Relaxed structures: NbNi5

In NbNi5, every Ni atom was replaced by Cu, Ru or Au. Each began in the structure of NbNi5, and the atoms and the lattice relaxed within its symmetry.

NbNi5 (Cmmm), relaxed in r2SCAN (our DFT code):
{"group": "Cmmm", "cell": {"a": 3.598, "b": 10.598, "c": 3.622}, "sites": [["Nb", "2a", 0, 0, 0], ["Ni", "2c", 0, 0.5, 0.5], ["Ni", "4i", 0, 0.3327, 0], ["Ni", "4j", 0, 0.1712, 0.5]]}

NbNi5 (Cmmm), relaxed in optB86b-vdW (VASP):
{"group": "Cmmm", "cell": {"a": 3.614, "b": 10.63, "c": 3.629}, "sites": [["Nb", "2a", 0, 0, 0], ["Ni", "2c", 0, 0.5, 0.5], ["Ni", "4i", 0, 0.333, 0], ["Ni", "4j", 0, 0.1709, 0.5]]}

NbNi5 (Cmmm), relaxed in mBEEF (VASP):
{"group": "Cmmm", "cell": {"a": 3.583, "b": 10.563, "c": 3.604}, "sites": [["Nb", "2a", 0, 0, 0], ["Ni", "2c", 0, 0.5, 0.5], ["Ni", "4i", 0, 0.3325, 0], ["Ni", "4j", 0, 0.171, 0.5]]}

NbNi5 (Cmmm), relaxed in r2SCAN+rVV10 (our DFT code):
{"group": "Cmmm", "cell": {"a": 3.586, "b": 10.567, "c": 3.61}, "sites": [["Nb", "2a", 0, 0, 0], ["Ni", "2c", 0, 0.5, 0.5], ["Ni", "4i", 0, 0.3325, 0], ["Ni", "4j", 0, 0.1713, 0.5]]}

NbNi5 (Cmmm), relaxed in HSE03 (our DFT code):
{"group": "Cmmm", "cell": {"a": 3.598, "b": 10.592, "c": 3.619}, "sites": [["Nb", "2a", 0, 0, 0], ["Ni", "2c", 0, 0.5, 0.5], ["Ni", "4i", 0, 0.3346, 0], ["Ni", "4j", 0, 0.1699, 0.5]]}

NbNi5 (Cmmm), relaxed in HSE06 (our DFT code):
{"group": "Cmmm", "cell": {"a": 3.596, "b": 10.584, "c": 3.614}, "sites": [["Nb", "2a", 0, 0, 0], ["Ni", "2c", 0, 0.5, 0.5], ["Ni", "4i", 0, 0.3347, 0], ["Ni", "4j", 0, 0.1699, 0.5]]}

NbAu5 (Cmmm), relaxed in optB86b-vdW (VASP):
{"group": "Cmmm", "cell": {"a": 4.354, "b": 12.051, "c": 4.02}, "sites": [["Au", "2c", 0, 0.5, 0.5], ["Au", "4i", 0, 0.3367, 0], ["Au", "4j", 0, 0.164, 0.5], ["Nb", "2a", 0, 0, 0]]}

NbAu5 (Cmmm), relaxed in mBEEF (VASP):
{"group": "Cmmm", "cell": {"a": 4.324, "b": 11.997, "c": 3.945}, "sites": [["Au", "2c", 0, 0.5, 0.5], ["Au", "4i", 0, 0.3369, 0], ["Au", "4j", 0, 0.1641, 0.5], ["Nb", "2a", 0, 0, 0]]}

NbAu5 (Cmmm), relaxed in HSE03 (our DFT code):
{"group": "Cmmm", "cell": {"a": 4.362, "b": 12.2, "c": 3.969}, "sites": [["Au", "2c", 0, 0.5, 0.5], ["Au", "4i", 0, 0.3365, 0], ["Au", "4j", 0, 0.1634, 0.5], ["Nb", "2a", 0, 0, 0]]}

NbAu5 (Cmmm), relaxed in HSE06 (our DFT code):
{"group": "Cmmm", "cell": {"a": 4.351, "b": 12.237, "c": 3.956}, "sites": [["Au", "2c", 0, 0.5, 0.5], ["Au", "4i", 0, 0.3365, 0], ["Au", "4j", 0, 0.1634, 0.5], ["Nb", "2a", 0, 0, 0]]}

NbRu5 (Cmmm), held on the lattice of NbNi5, relaxed in r2SCAN (our DFT code):
{"group": "Cmmm", "cell": {"a": 3.598, "b": 10.598, "c": 3.622}, "sites": [["Nb", "2a", 0, 0, 0], ["Ru", "2c", 0, 0.5, 0.5], ["Ru", "4i", 0, 0.3291, 0], ["Ru", "4j", 0, 0.1698, 0.5]]}

NbRu5 (Cmmm), held on the lattice of NbNi5, relaxed in PBEsol (our DFT code):
{"group": "Cmmm", "cell": {"a": 3.587, "b": 10.575, "c": 3.606}, "sites": [["Nb", "2a", 0, 0, 0], ["Ru", "2c", 0, 0.5, 0.5], ["Ru", "4i", 0, 0.3293, 0], ["Ru", "4j", 0, 0.1696, 0.5]]}

NbRu5 (Cmmm), held on the lattice of NbNi5, relaxed in r2SCAN+rVV10 (our DFT code):
{"group": "Cmmm", "cell": {"a": 3.586, "b": 10.567, "c": 3.61}, "sites": [["Nb", "2a", 0, 0, 0], ["Ru", "2c", 0, 0.5, 0.5], ["Ru", "4i", 0, 0.3291, 0], ["Ru", "4j", 0, 0.1697, 0.5]]}
